Relaxed structures: TaNb4N5

The amount of Cl in TaNb4N5 was varied, by putting it in place of one N atom (site 5 of 5) in cells of 20 and 10 atoms. In each cell the atoms and the lattice relaxed.

TaNb4N5 (Amm2), relaxed in PBEsol (VASP):
{"group": "Amm2", "cell": {"a": 2.859, "b": 2.933, "c": 25.389}, "sites": [["N", "2a", 0, 0, 0.1327], ["N", "2a", 0, 0, 0.3333], ["N", "2a", 0, 0, 0.534], ["N", "2a", 0, 0, 0.7333], ["N", "2a", 0, 0, 0.9333], ["Nb", "2b", 0.5, 0, 0.2666], ["Nb", "2b", 0.5, 0, 0.4665], ["Nb", "2b", 0.5, 0, 0.6667], ["Nb", "2b", 0.5, 0, 0.8666], ["Ta", "2b", 0.5, 0, 0.0669]]}

Cl substituting for N (site 5 of 5) in TaNb4N5 (Amm2), 10% Cl, relaxed in PBEsol (VASP):
20
Lattice="2.8973 -2.9607 0.0001 -2.8973 -2.9607 0.0001 0 1.4808 -12.9564" pbc="T T T"
Cl 0 0 -12.191
N 0 -2.96 -11.981
Ta -1.449 -1.48 -11.059
Ta 1.449 -1.48 -11.059
N 0 -4.44 -9.429
N 0 -1.481 -9.429
Nb -1.444 -2.96 -8.564
Nb 1.444 -2.96 -8.564
N 0 -2.96 -6.883
N 0 0 -6.883
Nb -1.449 -1.48 -6.043
Nb 1.449 -1.48 -6.043
N 0 -4.441 -4.357
N 0 -1.48 -4.361
Nb -1.449 -2.961 -3.518
Nb 1.449 -2.961 -3.518
N 0 -2.931 -1.827
N 0 -0.03 -1.827
Nb -1.515 -1.481 -1.013
Nb 1.515 -1.481 -1.013

Cl substituting for N (site 5 of 5) in TaNb4N5 (Amm2), 10% Cl, relaxed in r2SCAN (VASP):
20
Lattice="2.9192 -2.9793 0 -2.9192 -2.9793 0 0 1.4897 -13.0452" pbc="T T T"
Cl 0 0 -12.271
N 0 -2.979 -12.055
Ta -1.46 -1.489 -11.127
Ta 1.46 -1.489 -11.127
N 0 -4.47 -9.5
N 0 -1.488 -9.5
Nb -1.454 -2.979 -8.622
Nb 1.454 -2.979 -8.622
N 0 -2.979 -6.931
N 0 0 -6.931
Nb -1.46 -1.49 -6.085
Nb 1.46 -1.49 -6.085
N 0 -4.469 -4.388
N 0 -1.49 -4.391
Nb -1.46 -2.98 -3.544
Nb 1.46 -2.98 -3.544
N 0 -2.951 -1.84
N 0 -0.029 -1.84
Nb -1.528 -1.49 -1.024
Nb 1.528 -1.49 -1.024

Cl substituting for N (site 5 of 5) in TaNb4N5 (Amm2), 20% Cl, relaxed in PBEsol (VASP):
10
Lattice="-2.864 0 0 0 -2.9293 0 0 1.4647 14.1913" pbc="T T T"
Cl 0 -1.465 0.602
Ta -1.432 0 2.56
N 0 0 4.224
Nb -1.432 -1.465 5.095
N 0 -1.465 6.785
Nb -1.432 0 7.636
N 0 0 9.329
Nb -1.432 -1.465 10.176
N 0 -1.465 11.871
Nb -1.432 0 12.679

Cl substituting for N (site 5 of 5) in TaNb4N5 (Amm2), 20% Cl, relaxed in r2SCAN (VASP) (doubtful: it relaxed to a cell whose proportions differ from the given one's by over 8%):
10
Lattice="-2.883 0 0 0 -2.9527 0 0 1.4764 15.4655" pbc="T T T"
Cl 0 -1.476 0.024
Ta -1.442 0 3.313
N 0 0 4.963
Nb -1.442 -1.476 5.853
N 0 -1.476 7.547
Nb -1.442 0 8.406
N 0 0 10.105
Nb -1.442 -1.476 10.962
N 0 -1.476 12.659
Nb -1.442 0 13.496
